Relaxed structures: ScInSe3

In ScInSe3, every Se atom was replaced by S or Te. Each began in the structure of ScInSe3, and the atoms and the lattice relaxed within its symmetry.

ScInSe3 (P21/m), relaxed in r2SCAN (our DFT code):
{"group": "P2_1/m", "cell": {"a": 6.881, "b": 4.022, "c": 10.618, "beta": 107.62}, "sites": [["In", "2e", 0.4453, 0.75, 0.1208], ["Sc", "2e", 0.214, 0.75, 0.4904], ["Se", "2e", 0.0079, 0.25, 0.3473], ["Se", "2e", 0.2431, 0.25, 0.9824], ["Se", "2e", 0.4771, 0.25, 0.631]]}

ScInSe3 (P21/m), relaxed in PBEsol (our DFT code):
{"group": "P2_1/m", "cell": {"a": 6.78, "b": 3.972, "c": 10.341, "beta": 106.78}, "sites": [["In", "2e", 0.3255, 0.25, 0.8814], ["Sc", "2e", 0.2768, 0.75, 0.4882], ["Se", "2e", 0.1434, 0.25, 0.6306], ["Se", "2e", 0.2628, 0.75, 0.0306], ["Se", "2e", 0.3547, 0.25, 0.3419]]}

ScInSe3 (P21/m), relaxed in r2SCAN+D3(BJ)+SOC (our DFT code):
{"group": "P2_1/m", "cell": {"a": 6.786, "b": 4.0, "c": 10.494, "beta": 107.92}, "sites": [["In", "2e", 0.3235, 0.25, 0.8816], ["Sc", "2e", 0.2756, 0.75, 0.489], ["Se", "2e", 0.1486, 0.25, 0.6324], ["Se", "2e", 0.2611, 0.75, 0.0255], ["Se", "2e", 0.3473, 0.25, 0.3436]]}

ScInSe3 (P21/m), relaxed in optB88-vdW (CP2K):
{"group": "P2_1/m", "cell": {"a": 6.842, "b": 4.04, "c": 10.635, "beta": 107.87}, "sites": [["In", "2e", 0.3177, 0.25, 0.8819], ["Sc", "2e", 0.2776, 0.75, 0.4897], ["Se", "2e", 0.1468, 0.25, 0.6301], ["Se", "2e", 0.2609, 0.75, 0.0305], ["Se", "2e", 0.3465, 0.25, 0.3445]]}

ScInS3 (P21/m), relaxed in r2SCAN (our DFT code):
{"group": "P2_1/m", "cell": {"a": 6.471, "b": 3.852, "c": 9.444, "beta": 98.07}, "sites": [["In", "2e", 0.3592, 0.25, 0.8674], ["S", "2e", 0.1271, 0.25, 0.6358], ["S", "2e", 0.2607, 0.75, 0.0145], ["S", "2e", 0.4047, 0.25, 0.3415], ["Sc", "2e", 0.264, 0.75, 0.4788]]}

ScInS3 (P21/m), relaxed in PBEsol (our DFT code) (doubtful: it relaxed to a cell whose proportions differ from the given one's by over 8%):
{"group": "P2_1/m", "cell": {"a": 6.382, "b": 3.784, "c": 9.221, "beta": 95.01}, "sites": [["In", "2e", 0.3718, 0.25, 0.8638], ["S", "2e", 0.1195, 0.25, 0.638], ["S", "2e", 0.2528, 0.75, 0.015], ["S", "2e", 0.4193, 0.25, 0.3377], ["Sc", "2e", 0.2586, 0.75, 0.4777]]}

ScInS3 (P21/m), relaxed in r2SCAN+D3(BJ)+SOC (our DFT code):
{"group": "P2_1/m", "cell": {"a": 6.386, "b": 3.802, "c": 9.194, "beta": 93.95}, "sites": [["In", "2e", 0.3715, 0.25, 0.8645], ["S", "2e", 0.1149, 0.25, 0.6423], ["S", "2e", 0.2533, 0.75, 0.0157], ["S", "2e", 0.4204, 0.25, 0.3378], ["Sc", "2e", 0.257, 0.75, 0.4803]]}

ScInS3 (P21/m), relaxed in optB88-vdW (CP2K):
{"group": "P2_1/m", "cell": {"a": 6.468, "b": 3.882, "c": 9.816, "beta": 103.07}, "sites": [["In", "2e", 0.3197, 0.25, 0.8799], ["S", "2e", 0.1365, 0.25, 0.6327], ["S", "2e", 0.2662, 0.75, 0.0334], ["S", "2e", 0.374, 0.25, 0.347], ["Sc", "2e", 0.272, 0.75, 0.484]]}

ScInTe3 (P21/m), relaxed in PBEsol (our DFT code):
{"group": "P2_1/m", "cell": {"a": 7.229, "b": 4.247, "c": 11.169, "beta": 108.31}, "sites": [["In", "2e", 0.325, 0.25, 0.8863], ["Sc", "2e", 0.2819, 0.75, 0.4915], ["Te", "2e", 0.147, 0.25, 0.6303], ["Te", "2e", 0.2565, 0.75, 0.0343], ["Te", "2e", 0.3388, 0.25, 0.3336]]}

ScInTe3 (P21/m), relaxed in r2SCAN+D3(BJ)+SOC (our DFT code):
{"group": "P2_1/m", "cell": {"a": 7.299, "b": 4.282, "c": 11.258, "beta": 107.41}, "sites": [["In", "2e", 0.4432, 0.75, 0.1161], ["Sc", "2e", 0.2113, 0.75, 0.4917], ["Te", "2e", 0.0058, 0.25, 0.3364], ["Te", "2e", 0.2298, 0.25, 0.9767], ["Te", "2e", 0.477, 0.25, 0.631]]}

ScInTe3 (P21/m), relaxed in optB88-vdW (CP2K):
{"group": "P2_1/m", "cell": {"a": 7.344, "b": 4.328, "c": 11.443, "beta": 108.19}, "sites": [["In", "2e", 0.4367, 0.75, 0.1153], ["Sc", "2e", 0.2098, 0.75, 0.4921], ["Te", "2e", 0.0039, 0.25, 0.3389], ["Te", "2e", 0.2241, 0.25, 0.969], ["Te", "2e", 0.4794, 0.25, 0.6295]]}

ScInS3 (P21/m), held on the lattice of ScInSe3, relaxed in r2SCAN (our DFT code):
{"group": "P2_1/m", "cell": {"a": 6.88, "b": 4.022, "c": 10.618, "beta": 107.62}, "sites": [["In", "2e", 0.4601, 0.75, 0.1283], ["S", "2e", 0.0217, 0.25, 0.368], ["S", "2e", 0.2774, 0.25, 0.0022], ["S", "2e", 0.4728, 0.25, 0.632], ["Sc", "2e", 0.2165, 0.75, 0.4942]]}

ScInS3 (P21/m), held on the lattice of ScInSe3, relaxed in PBEsol (our DFT code):
{"group": "P2_1/m", "cell": {"a": 6.78, "b": 3.972, "c": 10.342, "beta": 106.78}, "sites": [["In", "2e", 0.3341, 0.25, 0.8725], ["S", "2e", 0.1498, 0.25, 0.6309], ["S", "2e", 0.2764, 0.75, 0.0077], ["S", "2e", 0.3608, 0.25, 0.3631], ["Sc", "2e", 0.2763, 0.75, 0.491]]}

ScInS3 (P21/m), held on the lattice of ScInSe3, relaxed in r2SCAN+D3(BJ)+SOC (our DFT code):
{"group": "P2_1/m", "cell": {"a": 6.787, "b": 4.0, "c": 10.496, "beta": 107.96}, "sites": [["In", "2e", 0.3307, 0.25, 0.8735], ["S", "2e", 0.1532, 0.25, 0.6326], ["S", "2e", 0.2751, 0.75, 0.0052], ["S", "2e", 0.3543, 0.25, 0.3634], ["Sc", "2e", 0.2754, 0.75, 0.4913]]}

ScInS3 (P21/m), held on the lattice of ScInSe3, relaxed in optB88-vdW (CP2K):
{"group": "P2_1/m", "cell": {"a": 6.842, "b": 4.04, "c": 10.634, "beta": 107.85}, "sites": [["In", "2e", 0.3261, 0.25, 0.8727], ["S", "2e", 0.1515, 0.25, 0.6295], ["S", "2e", 0.2737, 0.75, 0.0083], ["S", "2e", 0.355, 0.25, 0.3654], ["Sc", "2e", 0.2772, 0.75, 0.4916]]}
